Relaxed structures: TaFePtNi

The amount of Pd in TaFePtNi was varied, by putting it in place of one Pt atom in cells of 32 and 16 atoms. In each cell the atoms and the lattice relaxed.

TaFePtNi (P4mm), spin-polarized, relaxed in PBE (VASP):
{"group": "P4mm", "cell": {"a": 2.775, "c": 7.349}, "sites": [["Fe", "1a", 0, 0, 0.4828], ["Ni", "1b", 0.5, 0.5, 0.2657], ["Pt", "1b", 0.5, 0.5, 0.7355], ["Ta", "1a", 0, 0, 0.0161]]}

Pd substituting for Pt in TaFePtNi (P4mm), 12.5% Pd, spin-polarized, relaxed in PBE (VASP):
{"group": "I4mm", "cell": {"a": 7.843, "c": 14.714}, "sites": [["Fe", "8d", 0, 0.2489, 0.7416], ["Fe", "8d", 0, 0.2524, 0.2413], ["Ni", "2a", 0, 0, 0.135], ["Ni", "2a", 0, 0, 0.6321], ["Ni", "4b", 0, 0.5, 0.1329], ["Ni", "8c", 0.2496, 0.2496, 0.6332], ["Pd", "2a", 0, 0, 0.3657], ["Pt", "2a", 0, 0, 0.8681], ["Pt", "4b", 0, 0.5, 0.3677], ["Pt", "8c", 0.2493, 0.2493, 0.3677], ["Ta", "8d", 0, 0.2496, 0.0081], ["Ta", "8d", 0, 0.2505, 0.5076]]}

Pd substituting for Pt in TaFePtNi (P4mm), 25% Pd, spin-polarized, relaxed in PBE (VASP):
{"group": "I4mm", "cell": {"a": 5.551, "c": 14.677}, "sites": [["Fe", "8c", 0.248, 0.248, 0.9914], ["Ni", "2a", 0, 0, 0.3842], ["Ni", "2a", 0, 0, 0.8818], ["Ni", "4b", 0, 0.5, 0.3829], ["Pd", "2a", 0, 0, 0.6161], ["Pt", "2a", 0, 0, 0.1183], ["Pt", "4b", 0, 0.5, 0.118], ["Ta", "8c", 0.2498, 0.2498, 0.2581]]}
